Relaxed structures: SrCr2As2

One point defect at a time was put into SrCr2As2: Sr vacancy; Cr interstitial; H interstitial. The perfect cell has 25 atoms. Its lattice was held, and the atoms relaxed.

SrCr2As2 (I4/mmm), spin-polarized, not the ground state, relaxed in r2SCAN:
{"group": "I4/mmm", "cell": {"a": 4.098, "c": 12.46}, "sites": [["As", "4e", 0, 0, 0.3612], ["Cr", "4d", 0, 0.5, 0.25], ["Sr", "2a", 0, 0, 0]]}

A neutral Sr vacancy in SrCr2As2 (I4/mmm), 25-atom cell, spin-polarized, not the ground state, relaxed in r2SCAN:
{"group": "I4/m", "cell": {"a": 9.164, "c": 12.46}, "sites": [["As", "4e", 0, 0, 0.3613], ["As", "16i", 0.1017, 0.3028, 0.1406], ["Cr", "4d", 0, 0.5, 0.25], ["Cr", "16i", 0.0988, 0.8007, 0.248], ["Sr", "8h", 0.1148, 0.3055, 0.5]]}

A neutral Sr vacancy in SrCr2As2 (I4/mmm), 25-atom cell, spin-polarized, not the ground state, relaxed in PBEsol:
{"group": "I4/m", "cell": {"a": 8.87, "c": 12.13}, "sites": [["As", "4e", 0, 0, 0.3612], ["As", "16i", 0.0998, 0.2997, 0.1388], ["Cr", "4d", 0, 0.5, 0.25], ["Cr", "16i", 0.0998, 0.7996, 0.2501], ["Sr", "8h", 0.1113, 0.3053, 0.5]]}

A neutral Cr interstitial in SrCr2As2 (I4/mmm), 25-atom cell, spin-polarized, not the ground state, relaxed in r2SCAN (doubtful):
{"group": "I4", "cell": {"a": 9.164, "c": 12.46}, "sites": [["As", "2a", 0, 0, 0.3574], ["As", "2a", 0, 0, 0.6159], ["As", "8c", 0.0898, 0.3019, 0.1391], ["As", "8c", 0.0968, 0.2894, 0.8615], ["Cr", "2a", 0, 0, 0.8324], ["Cr", "4b", 0, 0.5, 0.2578], ["Cr", "8c", 0.0985, 0.7984, 0.7344], ["Cr", "8c", 0.1073, 0.7977, 0.255], ["Sr", "2a", 0, 0, 0.056], ["Sr", "8c", 0.1075, 0.3039, 0.4959]]}

A neutral Cr interstitial in SrCr2As2 (I4/mmm), 25-atom cell, spin-polarized, not the ground state, relaxed in PBEsol (doubtful):
{"group": "I4", "cell": {"a": 8.87, "c": 12.13}, "sites": [["As", "2a", 0, 0, 0.3548], ["As", "2a", 0, 0, 0.6193], ["As", "8c", 0.0862, 0.3048, 0.1373], ["As", "8c", 0.0946, 0.29, 0.8653], ["Cr", "2a", 0, 0, 0.8262], ["Cr", "4b", 0, 0.5, 0.2565], ["Cr", "8c", 0.0987, 0.7942, 0.7372], ["Cr", "8c", 0.1114, 0.7934, 0.2531], ["Sr", "2a", 0, 0, 0.0513], ["Sr", "8c", 0.1023, 0.3021, 0.4963]]}

A neutral H interstitial in SrCr2As2 (I4/mmm), 25-atom cell, spin-polarized, not the ground state, relaxed in r2SCAN:
{"group": "I4", "cell": {"a": 9.164, "c": 12.46}, "sites": [["As", "2a", 0, 0, 0.3561], ["As", "2a", 0, 0, 0.6181], ["As", "8c", 0.1008, 0.3021, 0.8645], ["As", "8c", 0.1065, 0.3029, 0.1418], ["Cr", "4b", 0, 0.5, 0.2514], ["Cr", "8c", 0.0945, 0.811, 0.754], ["Cr", "8c", 0.0994, 0.7974, 0.2489], ["H", "2a", 0, 0, 0.8036], ["Sr", "2a", 0, 0, 0.0042], ["Sr", "8c", 0.1009, 0.3004, 0.5001]]}

A neutral H interstitial in SrCr2As2 (I4/mmm), 25-atom cell, spin-polarized, not the ground state, relaxed in PBEsol:
{"group": "I4", "cell": {"a": 8.87, "c": 12.13}, "sites": [["As", "2a", 0, 0, 0.3575], ["As", "2a", 0, 0, 0.6188], ["As", "8c", 0.1001, 0.3002, 0.8649], ["As", "8c", 0.1039, 0.303, 0.1414], ["Cr", "4b", 0, 0.5, 0.2527], ["Cr", "8c", 0.0947, 0.8102, 0.7511], ["Cr", "8c", 0.1011, 0.7975, 0.2504], ["H", "2a", 0, 0, 0.801], ["Sr", "2a", 0, 0, 0.0067], ["Sr", "8c", 0.102, 0.3023, 0.5002]]}
